Computed properties of Ag3TeF8 (C222)

The starting structure is a calculated one from the Alexandria database (agm005974831).

Method
PBEsol: plane-wave DFT (GPAW), gave the structure
SevenNet-0: machine-learned potential, relaxed for itself

Computing times, on virtual CPUs of a shared Intel Xeon server
Method | k-points | One run
PBEsol (GPAW) | 6×6×5 | 2.6 min on 8 CPUs
r2SCAN (GPAW) | 6×6×5 | 6.5 min on 8 CPUs
r2SCAN-L (VASP) | 6×6×5 | not given
SevenNet-0 | n/a | under 1 s on 1 CPU
One run is the wall time to compute the 12-atom cell from scratch, at fixed geometry with those k-points, plus any analysis of its bands, orbitals and charges, which differs between methods.

A machine-learned potential finds that this structure, once disturbed, distorts and gains at least 32 meV per atom. The density of states is a broadened average over interpolated bands, and can be 20% or more from the value at the Fermi level itself.

Structure
data_Ag3TeF8
_symmetry_space_group_name_H-M 'C222'
_symmetry_Int_Tables_number 21
_cell_length_a 5.62
_cell_length_b 11.083
_cell_length_c 6.97
_cell_angle_alpha 90
_cell_angle_beta 90
_cell_angle_gamma 90
loop_
_atom_site_label
_atom_site_fract_x
_atom_site_fract_y
_atom_site_fract_z
F1 0 0.1957 0
F2 0 0.1906 0.5
F3 0.248 0.0224 0.7137
Ag1 0 0 0
Ag2 0.25 0.75 0.2332
Te1 0 0 0.5

Properties
Method | Formation energy (eV/atom) | Volume per atom (Å³) | Density of states within 0.4 eV of E_F (states/eV per atom)
PBEsol | −1.379 | 18.09 | 0.46
SevenNet-0 | −1.449 | 19.75 | n/a

It has no band gap in PBEsol, and the states at the Fermi level are mainly Ag d and F p. Local-orbital LDA in the program SIESTA disagrees on the volume per atom, giving 16.31 Å³. The hybrid HSE06 in the program VASP has no result, as it failed a test of convergence.

Stability
At 0 K, SevenNet-0 finds it unstable, with imaginary vibration at the zone centre (down to 42i cm⁻¹).